Relaxed structures: Ti3GaC

In Ti3GaC, one Ga atom in 7 was replaced by Al, Ge or Pb. All runs used one cell of 35 atoms, in which the atoms and the lattice relaxed.

Ti3GaC (R-3m), relaxed in r2SCAN:
{"group": "R-3m", "cell": {"a": 5.864, "c": 7.18}, "sites": [["C", "3b", 0, 0, 0.5], ["Ga", "3a", 0, 0, 0], ["Ti", "9e", 0, 0.5, 0]]}

Ti3GaC (R-3m), relaxed in PBEsol:
{"group": "R-3m", "cell": {"a": 5.824, "c": 7.131}, "sites": [["C", "3b", 0, 0, 0.5], ["Ga", "3a", 0, 0, 0], ["Ti", "9e", 0, 0.5, 0]]}

Ti3GaC (R-3m), relaxed in HSE06:
{"group": "R-3m", "cell": {"a": 5.839, "c": 7.149}, "sites": [["C", "3b", 0, 0, 0.5], ["Ga", "3a", 0, 0, 0], ["Ti", "9e", 0, 0.5, 0]]}

Ti3GaC (R-3m), relaxed in HSEsol:
{"group": "R-3m", "cell": {"a": 5.797, "c": 7.098}, "sites": [["C", "3b", 0, 0, 0.5], ["Ga", "3a", 0, 0, 0], ["Ti", "9e", 0, 0.5, 0]]}

Al substituting for Ga in Ti3GaC (R-3m), 1 in 7, relaxed in r2SCAN:
{"group": "R-3", "cell": {"a": 15.526, "c": 7.185}, "sites": [["Al", "3a", 0, 0, 0], ["C", "3b", 0, 0, 0.5], ["C", "18f", 0.0476, 0.2382, 0.1667], ["Ga", "18f", 0.0476, 0.2381, 0.667], ["Ti", "9e", 0, 0.5, 0], ["Ti", "18f", 0.0241, 0.6194, 0.3323], ["Ti", "18f", 0.0242, 0.1193, 0.3338], ["Ti", "18f", 0.0719, 0.8569, 0.9994]]}

Al substituting for Ga in Ti3GaC (R-3m), 1 in 7, relaxed in PBEsol:
{"group": "R-3", "cell": {"a": 15.42, "c": 7.137}, "sites": [["Al", "3a", 0, 0, 0], ["C", "3b", 0, 0, 0.5], ["C", "18f", 0.0476, 0.2381, 0.1666], ["Ga", "18f", 0.0476, 0.238, 0.6672], ["Ti", "9e", 0, 0.5, 0], ["Ti", "18f", 0.0242, 0.6196, 0.3317], ["Ti", "18f", 0.0243, 0.1195, 0.3342], ["Ti", "18f", 0.072, 0.8566, 0.9993]]}

Al substituting for Ga in Ti3GaC (R-3m), 1 in 7, relaxed in HSE06:
{"group": "R-3", "cell": {"a": 15.458, "c": 7.153}, "sites": [["Al", "3a", 0, 0, 0], ["C", "3b", 0, 0, 0.5], ["C", "18f", 0.0476, 0.2382, 0.1667], ["Ga", "18f", 0.0476, 0.2381, 0.6668], ["Ti", "9e", 0, 0.5, 0], ["Ti", "18f", 0.0241, 0.6192, 0.3326], ["Ti", "18f", 0.0241, 0.1192, 0.3337], ["Ti", "18f", 0.0717, 0.857, 0.9995]]}

Ge substituting for Ga in Ti3GaC (R-3m), 1 in 7, relaxed in r2SCAN:
{"group": "R-3", "cell": {"a": 15.505, "c": 7.18}, "sites": [["C", "3b", 0, 0, 0.5], ["C", "18f", 0.0477, 0.2386, 0.167], ["Ga", "18f", 0.0476, 0.2387, 0.665], ["Ge", "3a", 0, 0, 0], ["Ti", "9e", 0, 0.5, 0], ["Ti", "18f", 0.0221, 0.1183, 0.333], ["Ti", "18f", 0.0226, 0.617, 0.3382], ["Ti", "18f", 0.07, 0.8581, 0.0022]]}

Ge substituting for Ga in Ti3GaC (R-3m), 1 in 7, relaxed in PBEsol:
{"group": "R-3", "cell": {"a": 15.398, "c": 7.13}, "sites": [["C", "3b", 0, 0, 0.5], ["C", "18f", 0.0477, 0.2386, 0.167], ["Ga", "18f", 0.0475, 0.2387, 0.6647], ["Ge", "3a", 0, 0, 0], ["Ti", "9e", 0, 0.5, 0], ["Ti", "18f", 0.0223, 0.1183, 0.3327], ["Ti", "18f", 0.0227, 0.617, 0.3379], ["Ti", "18f", 0.0701, 0.8582, 0.0019]]}

Ge substituting for Ga in Ti3GaC (R-3m), 1 in 7, relaxed in HSE06:
{"group": "R-3", "cell": {"a": 15.436, "c": 7.147}, "sites": [["C", "3b", 0, 0, 0.5], ["C", "18f", 0.0478, 0.2388, 0.1671], ["Ga", "18f", 0.0476, 0.2389, 0.6647], ["Ge", "3a", 0, 0, 0], ["Ti", "9e", 0, 0.5, 0], ["Ti", "18f", 0.0219, 0.118, 0.3324], ["Ti", "18f", 0.0226, 0.6166, 0.3387], ["Ti", "18f", 0.0697, 0.8585, 0.0023]]}

Pb substituting for Ga in Ti3GaC (R-3m), 1 in 7, relaxed in r2SCAN:
{"group": "R-3", "cell": {"a": 15.569, "c": 7.207}, "sites": [["C", "3b", 0, 0, 0.5], ["C", "18f", 0.0475, 0.2377, 0.166], ["Ga", "18f", 0.0478, 0.2374, 0.6701], ["Pb", "3a", 0, 0, 0], ["Ti", "9e", 0, 0.5, 0], ["Ti", "18f", 0.0267, 0.6235, 0.3221], ["Ti", "18f", 0.0277, 0.1226, 0.3395], ["Ti", "18f", 0.0753, 0.8528, 0.9959]]}

Pb substituting for Ga in Ti3GaC (R-3m), 1 in 7, relaxed in PBEsol:
{"group": "R-3", "cell": {"a": 15.46, "c": 7.157}, "sites": [["C", "3b", 0, 0, 0.5], ["C", "18f", 0.0475, 0.2378, 0.1661], ["Ga", "18f", 0.0478, 0.2374, 0.6703], ["Pb", "3a", 0, 0, 0], ["Ti", "9e", 0, 0.5, 0], ["Ti", "18f", 0.0263, 0.6231, 0.3235], ["Ti", "18f", 0.0271, 0.1224, 0.3394], ["Ti", "18f", 0.0749, 0.853, 0.9965]]}

Pb substituting for Ga in Ti3GaC (R-3m), 1 in 7, relaxed in HSE06:
{"group": "R-3", "cell": {"a": 15.501, "c": 7.173}, "sites": [["C", "3b", 0, 0, 0.5], ["C", "18f", 0.0475, 0.2377, 0.166], ["Ga", "18f", 0.0479, 0.2374, 0.6706], ["Pb", "3a", 0, 0, 0], ["Ti", "9e", 0, 0.5, 0], ["Ti", "18f", 0.0269, 0.6239, 0.3213], ["Ti", "18f", 0.0277, 0.1227, 0.3397], ["Ti", "18f", 0.0753, 0.8526, 0.996]]}

Pb substituting for Ga in Ti3GaC (R-3m), 1 in 7, relaxed in HSEsol:
{"group": "R-3", "cell": {"a": 15.388, "c": 7.122}, "sites": [["C", "3b", 0, 0, 0.5], ["C", "18f", 0.0475, 0.2376, 0.1659], ["Ga", "18f", 0.048, 0.2374, 0.6708], ["Pb", "3a", 0, 0, 0], ["Ti", "9e", 0, 0.5, 0], ["Ti", "18f", 0.027, 0.624, 0.321], ["Ti", "18f", 0.0277, 0.1227, 0.3397], ["Ti", "18f", 0.0753, 0.8526, 0.9959]]}
